Relaxed structures: Hf4AuCuAl6

Biaxial strain was applied to Hf4AuCuAl6 in the (001) plane. Positive strain is tensile. Indices refer to the conventional cell of the ordered crystal (C2/m). The atoms and the rest of the lattice relaxed, so that the only stress is the imposed one.

Hf4AuCuAl6 (C2/m), -0.5% biaxial strain in the (001) plane, relaxed in PBEsol (VASP):
{"group": "C2/m", "cell": {"a": 8.842, "b": 5.227, "c": 9.109, "beta": 109.89}, "sites": [["Al", "4e", 0.25, 0.25, 0], ["Al", "4f", 0.25, 0.25, 0.5], ["Al", "4i", 0.2412, 0, 0.2457], ["Au", "2d", 0, 0.5, 0.5], ["Cu", "2a", 0, 0, 0], ["Hf", "4i", 0.0622, 0.5, 0.185], ["Hf", "4i", 0.0658, 0, 0.6915]]}

Hf4AuCuAl6 (C2/m), +0.5% biaxial strain in the (001) plane, relaxed in PBEsol (VASP):
{"group": "C2/m", "cell": {"a": 8.93, "b": 5.28, "c": 9.077, "beta": 110.23}, "sites": [["Al", "4e", 0.25, 0.25, 0], ["Al", "4f", 0.25, 0.25, 0.5], ["Al", "4i", 0.241, 0, 0.2457], ["Au", "2d", 0, 0.5, 0.5], ["Cu", "2a", 0, 0, 0], ["Hf", "4i", 0.0624, 0.5, 0.1851], ["Hf", "4i", 0.0657, 0, 0.6912]]}

Hf4AuCuAl6 (C2/m), +1% biaxial strain in the (001) plane, relaxed in PBEsol (VASP):
{"group": "C2/m", "cell": {"a": 8.975, "b": 5.306, "c": 9.061, "beta": 110.4}, "sites": [["Al", "4e", 0.25, 0.25, 0], ["Al", "4f", 0.25, 0.25, 0.5], ["Al", "4i", 0.2408, 0, 0.2458], ["Au", "2d", 0, 0.5, 0.5], ["Cu", "2a", 0, 0, 0], ["Hf", "4i", 0.0625, 0.5, 0.1851], ["Hf", "4i", 0.0657, 0, 0.691]]}

Hf4AuCuAl6 (C2/m), +1% biaxial strain in the (001) plane, other dimensions held, relaxed in PBEsol (VASP):
{"group": "C2/m", "cell": {"a": 8.975, "b": 5.306, "c": 9.103, "beta": 110.25}, "sites": [["Al", "4e", 0.25, 0.25, 0], ["Al", "4f", 0.25, 0.25, 0.5], ["Al", "4i", 0.241, 0, 0.2458], ["Au", "2d", 0, 0.5, 0.5], ["Cu", "2a", 0, 0, 0], ["Hf", "4i", 0.0625, 0.5, 0.1852], ["Hf", "4i", 0.0657, 0, 0.6911]]}
